Hexagonal Sc3Ru3BP2 from first principles

The starting structure is a calculated one, made by putting other elements into a structure from the Materials Project or the Crystallography Open Database and relaxing it with the learned potential PET-OMat.

Method
We optimised the atoms and lattice with plane-wave r2SCAN in our DFT code, keeping the symmetry. We then ran the hybrid HSE12s (our DFT code) on the result. For comparison we relaxed it with PBEsol (our DFT code) and the machine-learned potential SevenNet-0.

Computing times, on virtual CPUs of a shared Intel Xeon server
Method | k-points | One run
r2SCAN (our DFT code) | 5×5×9 | 64 s on 1 CPU
r2SCAN (VASP) | 5×5×9 | not given
PBEsol (our DFT code) | 5×5×9 | 30 s on 1 CPU
r2SCAN+SOC (our DFT code) | 5×5×9 | 2.1 min on 1 CPU
HSE06 (our DFT code) | 5×5×9 | 1.7 min on 4 CPUs
HSE12s (our DFT code) | 5×5×9 | 85 s on 4 CPUs
SevenNet-0 | n/a | under 1 s on 1 CPU
One run is the wall time to compute the 9-atom cell from scratch, at fixed geometry with those k-points, plus any analysis of its bands, orbitals and charges, which differs between methods.

The formation energy's elemental references include orthorhombic P. HSE12s tends to make a metal's bands too wide and its moments too large, so a GGA is often nearer to measurement. HSE12s is a refit of the screened hybrid HSE06, with more exact exchange of half the range. The density of states is a broadened average over interpolated bands, and can be 20% or more from the value at the Fermi level itself.

Properties
Formation energy (eV/atom): r2SCAN gives −1.163, PBEsol gives −1.118, SevenNet-0 gives −1.087
Volume per atom (Å³): r2SCAN gives 14.11, PBEsol gives 13.76, SevenNet-0 gives 14.13
Bulk modulus (GPa): PBEsol gives 191, SevenNet-0 gives 182
Density of states at E_F (states/eV per atom): r2SCAN gives 0.20, PBEsol gives 0.23, HSE12s gives 0.12
Shear modulus (GPa): PBEsol gives 118, SevenNet-0 gives 53
Debye temperature from elasticity (K): PBEsol gives 571, SevenNet-0 gives 390
Highest phonon at Γ (cm⁻¹): PBEsol gives 475, SevenNet-0 gives 429

It has no band gap in r2SCAN. It has none in HSE06 or HSE12s either.

Stability
At 0 K, PBEsol finds no imaginary vibration at the zone centre.

Structure
Hexagonal, P-62m (No. 189), with a = 6.565 Å, c = 3.402 Å
B 1a (0, 0, 0)
P 2d (1/3, 2/3, 1/2)
Sc 3f (0, 0.6072, 0)
Ru 3g (0, 0.2385, 1/2)